Relaxed structures: TiMoCo3Al3

In TiMoCo3Al3, every Al atom was replaced by Ga or Pt. Each began in the structure of TiMoCo3Al3, and the atoms and the lattice relaxed within its symmetry.

TiMoCo3Al3 (P-4m2), unstable to distortion according to a learned potential, relaxed in r2SCAN (VASP):
{"group": "P-4m2", "cell": {"a": 3.55, "c": 8.162}, "sites": [["Al", "1b", 0.5, 0.5, 0], ["Al", "2g", 0, 0.5, 0.253], ["Co", "1d", 0, 0, 0.5], ["Co", "2g", 0, 0.5, 0.7361], ["Mo", "1a", 0, 0, 0], ["Ti", "1c", 0.5, 0.5, 0.5]]}

TiMoCo3Ga3 (P-4m2), relaxed in r2SCAN (VASP):
{"group": "P-4m2", "cell": {"a": 3.58, "c": 8.041}, "sites": [["Co", "1d", 0, 0, 0.5], ["Co", "2g", 0, 0.5, 0.7328], ["Ga", "1b", 0.5, 0.5, 0], ["Ga", "2g", 0, 0.5, 0.2577], ["Mo", "1a", 0, 0, 0], ["Ti", "1c", 0.5, 0.5, 0.5]]}

TiMoCo3Pt3 (P-4m2), spin-polarized, relaxed in PBEsol (VASP):
{"group": "P-4m2", "cell": {"a": 3.737, "c": 7.585}, "sites": [["Co", "1d", 0, 0, 0.5], ["Co", "2g", 0, 0.5, 0.7562], ["Mo", "1a", 0, 0, 0], ["Pt", "1b", 0.5, 0.5, 0], ["Pt", "2g", 0, 0.5, 0.2615], ["Ti", "1c", 0.5, 0.5, 0.5]]}

TiMoCo3Pt3 (P-4m2), spin-polarized, relaxed in r2SCAN (VASP) (doubtful):
{"group": "P-4m2", "cell": {"a": 3.785, "c": 7.662}, "sites": [["Co", "1d", 0, 0, 0.5], ["Co", "2g", 0, 0.5, 0.7519], ["Mo", "1a", 0, 0, 0], ["Pt", "1b", 0.5, 0.5, 0], ["Pt", "2g", 0, 0.5, 0.2587], ["Ti", "1c", 0.5, 0.5, 0.5]]}

TiMoCo3Pt3 (P-4m2), held on the lattice of TiMoCo3Al3, spin-polarized, relaxed in PBEsol (VASP):
{"group": "P-4m2", "cell": {"a": 3.549, "c": 8.084}, "sites": [["Co", "1d", 0, 0, 0.5], ["Co", "2g", 0, 0.5, 0.7619], ["Mo", "1a", 0, 0, 0], ["Pt", "1b", 0.5, 0.5, 0], ["Pt", "2g", 0, 0.5, 0.2668], ["Ti", "1c", 0.5, 0.5, 0.5]]}

TiMoCo3Pt3 (P-4m2), held on the lattice of TiMoCo3Al3, spin-polarized, relaxed in r2SCAN (VASP) (doubtful):
{"group": "P-4m2", "cell": {"a": 3.55, "c": 8.163}, "sites": [["Co", "1d", 0, 0, 0.5], ["Co", "2g", 0, 0.5, 0.7615], ["Mo", "1a", 0, 0, 0], ["Pt", "1b", 0.5, 0.5, 0], ["Pt", "2g", 0, 0.5, 0.2681], ["Ti", "1c", 0.5, 0.5, 0.5]]}
